Relaxed structures: MnZn

In MnZn, every Mn atom was replaced by Fe, Zr, Ag or Hf. Each began in the structure of MnZn, and the atoms and the lattice relaxed within its symmetry.

MnZn (Pm-3m), spin-polarized, relaxed in optB86b-vdW (VASP):
{"group": "Pm-3m", "cell": {"a": 2.961}, "sites": [["Mn", "1a", 0, 0, 0], ["Zn", "1b", 0.5, 0.5, 0.5]]}

MnZn (Pm-3m), spin-polarized, relaxed in optB88-vdW (SIESTA):
{"group": "Pm-3m", "cell": {"a": 2.971}, "sites": [["Mn", "1a", 0, 0, 0], ["Zn", "1b", 0.5, 0.5, 0.5]]}

FeZn (Pm-3m), spin-polarized, unstable to distortion according to a learned potential, relaxed in optB86b-vdW (VASP):
{"group": "Pm-3m", "cell": {"a": 2.898}, "sites": [["Fe", "1a", 0, 0, 0], ["Zn", "1b", 0.5, 0.5, 0.5]]}

FeZn (Pm-3m), spin-polarized, unstable to distortion according to a learned potential, relaxed in optB88-vdW (SIESTA):
{"group": "Pm-3m", "cell": {"a": 2.906}, "sites": [["Fe", "1a", 0, 0, 0], ["Zn", "1b", 0.5, 0.5, 0.5]]}

ZrZn (Pm-3m), relaxed in optB86b-vdW (VASP):
{"group": "Pm-3m", "cell": {"a": 3.314}, "sites": [["Zn", "1b", 0.5, 0.5, 0.5], ["Zr", "1a", 0, 0, 0]]}

ZrZn (Pm-3m), relaxed in optB88-vdW (SIESTA):
{"group": "Pm-3m", "cell": {"a": 3.321}, "sites": [["Zn", "1b", 0.5, 0.5, 0.5], ["Zr", "1a", 0, 0, 0]]}

AgZn (Pm-3m), relaxed in optB86b-vdW (VASP):
{"group": "Pm-3m", "cell": {"a": 3.15}, "sites": [["Ag", "1a", 0, 0, 0], ["Zn", "1b", 0.5, 0.5, 0.5]]}

AgZn (Pm-3m), relaxed in optB88-vdW (SIESTA):
{"group": "Pm-3m", "cell": {"a": 3.17}, "sites": [["Ag", "1a", 0, 0, 0], ["Zn", "1b", 0.5, 0.5, 0.5]]}

HfZn (Pm-3m), relaxed in PBEsol (GPAW):
{"group": "Pm-3m", "cell": {"a": 3.258}, "sites": [["Hf", "1a", 0, 0, 0], ["Zn", "1b", 0.5, 0.5, 0.5]]}

HfZn (Pm-3m), relaxed in optB86b-vdW (VASP):
{"group": "Pm-3m", "cell": {"a": 3.274}, "sites": [["Hf", "1a", 0, 0, 0], ["Zn", "1b", 0.5, 0.5, 0.5]]}

HfZn (Pm-3m), relaxed in optB88-vdW (SIESTA):
{"group": "Pm-3m", "cell": {"a": 3.277}, "sites": [["Hf", "1a", 0, 0, 0], ["Zn", "1b", 0.5, 0.5, 0.5]]}

AgZn (Pm-3m), held on the lattice of MnZn, relaxed in PBEsol (GPAW):
{"group": "Pm-3m", "cell": {"a": 2.941}, "sites": [["Ag", "1a", 0, 0, 0], ["Zn", "1b", 0.5, 0.5, 0.5]]}

AgZn (Pm-3m), held on the lattice of MnZn, relaxed in optB86b-vdW (VASP):
{"group": "Pm-3m", "cell": {"a": 2.961}, "sites": [["Ag", "1a", 0, 0, 0], ["Zn", "1b", 0.5, 0.5, 0.5]]}

AgZn (Pm-3m), held on the lattice of MnZn, relaxed in r2SCAN (GPAW):
{"group": "Pm-3m", "cell": {"a": 3.063}, "sites": [["Ag", "1a", 0, 0, 0], ["Zn", "1b", 0.5, 0.5, 0.5]]}

AgZn (Pm-3m), held on the lattice of MnZn, relaxed in optB88-vdW (SIESTA):
{"group": "Pm-3m", "cell": {"a": 2.972}, "sites": [["Ag", "1a", 0, 0, 0], ["Zn", "1b", 0.5, 0.5, 0.5]]}
